TiMn6P4 (P-6m2)

The starting structure is that of ScRh6P4 (P-6), with Rh replaced by Mn, and Sc replaced by Ti.

Method
VASP relaxed the atoms and the lattice in PBE, with PBE PAW potentials (P, Ti_pv, Mn_pv), a 520 eV cutoff, Gaussian smearing of 0.1 eV and 5×5×8 k-points along the computed cell's own vectors. The spins are collinear and spin–orbit coupling is left out, so no moment has an orbital part. An atom's moment is the part within a sphere round it, so the atoms' moments needn't add up to the cell's. In a test, such moments on V to Ni lay typically 0.2 to 0.4 μB from measured ordered moments. In a test, a search of spin orders like the one below ended with antiparallel spins for three in four known antiferromagnets, and with parallel ones for seven in eight ferromagnets.

Computing times, on virtual CPUs of a shared server
Method | k-points | Work | Runs | Total CPU time
PBE (VASP) | 5×5×8 | 1 cell of 11 atoms, relaxed | 7 | 15 h
A total includes any relaxation, mostly from another method's geometry, and further runs for band edges, spin states, other properties or references, whose cells and meshes can differ.

The PBE formation energy is against the pure elements, each relaxed by the same method, and has no fitted corrections. In a test on known compounds, such values lay typically 0.05 eV per atom from measured enthalpies, and over 0.18 in one case of ten. It doesn't show whether the crystal is stable against other compounds.

Results
Net spin moment of the 11-atom cell: PBE gives 7.28 μB
Formation energy: PBE gives −0.660 eV/atom
Volume: PBE gives 11.93 Å³ per atom

In PBE the state given has antiparallel spins that don't cancel, and no gap or one of under 0.1 eV. Its spins started with sizes of 4 μB on Mn. The crystal was first relaxed from a start with parallel spins, and two other patterns of signs were then tried at that geometry. The first state is the one given. The nearest other had antiparallel spins that cancel, and lay 5 meV per atom of Mn above it. So small a difference leaves the true order open. The relaxation kept the symmetry of the atoms and their starting spins. Any distortions of under 0.02 Å were then averaged out. The crystal started in the space group P-6 and ended in P-6m2.

Structure
The crystal is hexagonal (P-6m2). Its 11-atom cell in POSCAR format:
TiMn6P4
1.0
6.7621 0 0
-3.3811 5.8562 0
0 0 3.3146
P Ti Mn
4 1 6
Direct
0.6667 0.3333 0
0.181 0.362 0.5
0.181 0.819 0.5
0.638 0.819 0.5
0 0 0
0.4637 0.9274 0
0.4637 0.5363 0
0.0726 0.5363 0
0.8004 0.6008 0.5
0.8004 0.1996 0.5
0.3992 0.1996 0.5

Spin moments in μB, in the same order of atoms:
PBE: −0.06 −0.06 −0.06 −0.06 −0.43 1.90 1.90 1.90 0.76 0.76 0.76